CuSbS2O8 (Pm)

This crystal was derived from CuSbSe2O8 (Pm; itself made from HgSeO4 by substitution) by replacing Se by S.

GPAW relaxed the cell in PBEsol, with GPAW's PBE PAW data sets, plane waves to 800 eV, Gaussian smearing of 0.02 eV. That geometry also served for G0W0@PBE (VASP) and LDA+U (Quantum ESPRESSO; U = 5 eV on Cu 3d with atomic projectors). A copy was also relaxed with the machine-learned potential MACE-MPA-0.

Computing times, on virtual CPUs of a shared server
Method | k-points | One run
PBEsol (GPAW) | 5×4×5 | 3.5 min on 4 CPUs
LDA+U (Quantum ESPRESSO) | 5×4×5 | not given
SCAN (VASP) | 5×4×5 | not given
HSE06 (VASP) | 3×2×3 | not given
G0W0@PBE (VASP) | 2×2×2 | not given
MACE-MPA-0 | n/a | under 1 s on 1 CPU
One run is the wall time to compute the 12-atom cell from scratch, at fixed geometry with those k-points, plus any analysis of its bands, orbitals and charges, which differs between methods.

The G0W0@PBE gap is rough, as its k-mesh is coarse. The formation energy's elemental references include the S8 molecule.

The crystal is monoclinic (Pm). Its primitive cell in extended XYZ format, in Å:
12
Lattice="4.7501 0 0.3539 0 6.6461 0 0.3664 0 4.9487" pbc="T T T"
O 3.83 3.323 1.727
O 1.416 0 3.805
O 1.867 3.323 0.372
O 2.982 0 1.956
O 4.206 2.116 4.5
O 0.852 1.193 1.719
O 0.852 5.453 1.719
O 4.206 4.53 4.5
Cu 4.163 0 0.377
S 3.736 3.323 5.199
S 1.563 0 2.339
Sb 0.933 3.323 2.335

Cu has 6 O at 1.97 to 2.52 Å; Sb has 4 O at 2.09 to 2.22 Å; S has 4 O at 1.47 to 1.55 Å.

Band gap (eV): PBEsol gives 0.13, G0W0@PBE gives 1.35, LDA+U gives 0.94
Formation energy (eV/atom): PBEsol gives −1.195, MACE-MPA-0 gives −1.330
Volume per atom (Å³): PBEsol gives 12.95, MACE-MPA-0 gives 14.05
Bulk modulus (GPa): MACE-MPA-0 gives 33

RPBE in the program VASP has no result, as its relaxation didn't settle in 14 steps.

At 0 K, MACE-MPA-0 finds no imaginary vibration in a supercell of 48 atoms.